Relaxed structures: MgZn3S4

In MgZn3S4, every S atom was replaced by Se or Te. Each began in the structure of MgZn3S4, and the atoms and the lattice relaxed within its symmetry.

MgZn3S4 (P3m1), relaxed in r2SCAN (our DFT code):
{"group": "P3m1", "cell": {"a": 3.854, "c": 12.643}, "sites": [["Mg", "1a", 0, 0, 0.7503], ["S", "1a", 0, 0, 0.9446], ["S", "1b", "1/3", "2/3", 0.1899], ["S", "1b", "1/3", "2/3", 0.6796], ["S", "1c", "2/3", "1/3", 0.435], ["Zn", "1b", "1/3", "2/3", 0.0055], ["Zn", "1b", "1/3", "2/3", 0.495], ["Zn", "1c", "2/3", "1/3", 0.25]]}

MgZn3S4 (P3m1), relaxed in BLYP (VASP):
{"group": "P3m1", "cell": {"a": 3.954, "c": 12.942}, "sites": [["Mg", "1a", 0, 0, 0.7493], ["S", "1a", 0, 0, 0.942], ["S", "1b", "1/3", "2/3", 0.1891], ["S", "1b", "1/3", "2/3", 0.6825], ["S", "1c", "2/3", "1/3", 0.436], ["Zn", "1b", "1/3", "2/3", 0.0039], ["Zn", "1b", "1/3", "2/3", 0.497], ["Zn", "1c", "2/3", "1/3", 0.2501]]}

MgZn3S4 (P3m1), relaxed in MS1 (VASP):
{"group": "P3m1", "cell": {"a": 3.872, "c": 12.675}, "sites": [["Mg", "1a", 0, 0, 0.7502], ["S", "1a", 0, 0, 0.9442], ["S", "1b", "1/3", "2/3", 0.1896], ["S", "1b", "1/3", "2/3", 0.6809], ["S", "1c", "2/3", "1/3", 0.4354], ["Zn", "1b", "1/3", "2/3", 0.0045], ["Zn", "1b", "1/3", "2/3", 0.4953], ["Zn", "1c", "2/3", "1/3", 0.2498]]}

MgZn3S4 (P3m1), relaxed in LDA (CP2K):
{"group": "P3m1", "cell": {"a": 3.802, "c": 12.504}, "sites": [["Mg", "1a", 0, 0, 0.7505], ["S", "1a", 0, 0, 0.947], ["S", "1b", "1/3", "2/3", 0.1907], ["S", "1b", "1/3", "2/3", 0.6769], ["S", "1c", "2/3", "1/3", 0.4345], ["Zn", "1b", "1/3", "2/3", 0.0069], ["Zn", "1b", "1/3", "2/3", 0.4934], ["Zn", "1c", "2/3", "1/3", 0.2502]]}

MgZn3Se4 (P3m1), relaxed in r2SCAN (our DFT code):
{"group": "P3m1", "cell": {"a": 4.048, "c": 13.301}, "sites": [["Mg", "1a", 0, 0, 0.7504], ["Se", "1a", 0, 0, 0.9446], ["Se", "1b", "1/3", "2/3", 0.1899], ["Se", "1b", "1/3", "2/3", 0.6794], ["Se", "1c", "2/3", "1/3", 0.435], ["Zn", "1b", "1/3", "2/3", 0.0056], ["Zn", "1b", "1/3", "2/3", 0.495], ["Zn", "1c", "2/3", "1/3", 0.2501]]}

MgZn3Se4 (P3m1), relaxed in BLYP (VASP):
{"group": "P3m1", "cell": {"a": 4.172, "c": 13.67}, "sites": [["Mg", "1a", 0, 0, 0.7494], ["Se", "1a", 0, 0, 0.9421], ["Se", "1b", "1/3", "2/3", 0.1891], ["Se", "1b", "1/3", "2/3", 0.6823], ["Se", "1c", "2/3", "1/3", 0.436], ["Zn", "1b", "1/3", "2/3", 0.0039], ["Zn", "1b", "1/3", "2/3", 0.4971], ["Zn", "1c", "2/3", "1/3", 0.2501]]}

MgZn3Se4 (P3m1), relaxed in MS1 (VASP):
{"group": "P3m1", "cell": {"a": 4.067, "c": 13.328}, "sites": [["Mg", "1a", 0, 0, 0.7501], ["Se", "1a", 0, 0, 0.9448], ["Se", "1b", "1/3", "2/3", 0.1905], ["Se", "1b", "1/3", "2/3", 0.6794], ["Se", "1c", "2/3", "1/3", 0.4347], ["Zn", "1b", "1/3", "2/3", 0.0068], ["Zn", "1b", "1/3", "2/3", 0.4944], ["Zn", "1c", "2/3", "1/3", 0.2494]]}

MgZn3Se4 (P3m1), relaxed in LDA (CP2K):
{"group": "P3m1", "cell": {"a": 3.998, "c": 13.158}, "sites": [["Mg", "1a", 0, 0, 0.7509], ["Se", "1a", 0, 0, 0.9465], ["Se", "1b", "1/3", "2/3", 0.1904], ["Se", "1b", "1/3", "2/3", 0.6775], ["Se", "1c", "2/3", "1/3", 0.4346], ["Zn", "1b", "1/3", "2/3", 0.0065], ["Zn", "1b", "1/3", "2/3", 0.4935], ["Zn", "1c", "2/3", "1/3", 0.25]]}

MgZn3Te4 (P3m1), relaxed in r2SCAN (our DFT code):
{"group": "P3m1", "cell": {"a": 4.372, "c": 14.419}, "sites": [["Mg", "1a", 0, 0, 0.7513], ["Te", "1a", 0, 0, 0.946], ["Te", "1b", "1/3", "2/3", 0.19], ["Te", "1b", "1/3", "2/3", 0.6777], ["Te", "1c", "2/3", "1/3", 0.4343], ["Zn", "1b", "1/3", "2/3", 0.0067], ["Zn", "1b", "1/3", "2/3", 0.494], ["Zn", "1c", "2/3", "1/3", 0.25]]}

MgZn3Te4 (P3m1), relaxed in BLYP (VASP):
{"group": "P3m1", "cell": {"a": 4.513, "c": 14.825}, "sites": [["Mg", "1a", 0, 0, 0.7501], ["Te", "1a", 0, 0, 0.9434], ["Te", "1b", "1/3", "2/3", 0.1892], ["Te", "1b", "1/3", "2/3", 0.6808], ["Te", "1c", "2/3", "1/3", 0.4354], ["Zn", "1b", "1/3", "2/3", 0.0049], ["Zn", "1b", "1/3", "2/3", 0.4961], ["Zn", "1c", "2/3", "1/3", 0.2499]]}

MgZn3Te4 (P3m1), relaxed in LDA (CP2K):
{"group": "P3m1", "cell": {"a": 4.311, "c": 14.246}, "sites": [["Mg", "1a", 0, 0, 0.7519], ["Te", "1a", 0, 0, 0.9475], ["Te", "1b", "1/3", "2/3", 0.1905], ["Te", "1b", "1/3", "2/3", 0.6759], ["Te", "1c", "2/3", "1/3", 0.434], ["Zn", "1b", "1/3", "2/3", 0.0075], ["Zn", "1b", "1/3", "2/3", 0.4928], ["Zn", "1c", "2/3", "1/3", 0.25]]}

MgZn3Se4 (P3m1), held on the lattice of MgZn3S4, relaxed in r2SCAN (our DFT code):
{"group": "P3m1", "cell": {"a": 3.854, "c": 12.644}, "sites": [["Mg", "1a", 0, 0, 0.7517], ["Se", "1a", 0, 0, 0.9443], ["Se", "1b", "1/3", "2/3", 0.1897], ["Se", "1b", "1/3", "2/3", 0.6798], ["Se", "1c", "2/3", "1/3", 0.4352], ["Zn", "1b", "1/3", "2/3", 0.0048], ["Zn", "1b", "1/3", "2/3", 0.4949], ["Zn", "1c", "2/3", "1/3", 0.2496]]}

MgZn3Se4 (P3m1), held on the lattice of MgZn3S4, relaxed in BLYP (VASP):
{"group": "P3m1", "cell": {"a": 3.954, "c": 12.942}, "sites": [["Mg", "1a", 0, 0, 0.7506], ["Se", "1a", 0, 0, 0.9422], ["Se", "1b", "1/3", "2/3", 0.189], ["Se", "1b", "1/3", "2/3", 0.6823], ["Se", "1c", "2/3", "1/3", 0.436], ["Zn", "1b", "1/3", "2/3", 0.0035], ["Zn", "1b", "1/3", "2/3", 0.4967], ["Zn", "1c", "2/3", "1/3", 0.2497]]}

MgZn3Se4 (P3m1), held on the lattice of MgZn3S4, relaxed in MS1 (VASP):
{"group": "P3m1", "cell": {"a": 3.872, "c": 12.675}, "sites": [["Mg", "1a", 0, 0, 0.7518], ["Se", "1a", 0, 0, 0.945], ["Se", "1b", "1/3", "2/3", 0.1898], ["Se", "1b", "1/3", "2/3", 0.6797], ["Se", "1c", "2/3", "1/3", 0.4352], ["Zn", "1b", "1/3", "2/3", 0.0046], ["Zn", "1b", "1/3", "2/3", 0.4943], ["Zn", "1c", "2/3", "1/3", 0.2495]]}

MgZn3Se4 (P3m1), held on the lattice of MgZn3S4, relaxed in LDA (CP2K):
{"group": "P3m1", "cell": {"a": 3.802, "c": 12.505}, "sites": [["Mg", "1a", 0, 0, 0.7529], ["Se", "1a", 0, 0, 0.9457], ["Se", "1b", "1/3", "2/3", 0.1898], ["Se", "1b", "1/3", "2/3", 0.6784], ["Se", "1c", "2/3", "1/3", 0.4347], ["Zn", "1b", "1/3", "2/3", 0.0053], ["Zn", "1b", "1/3", "2/3", 0.4937], ["Zn", "1c", "2/3", "1/3", 0.2494]]}
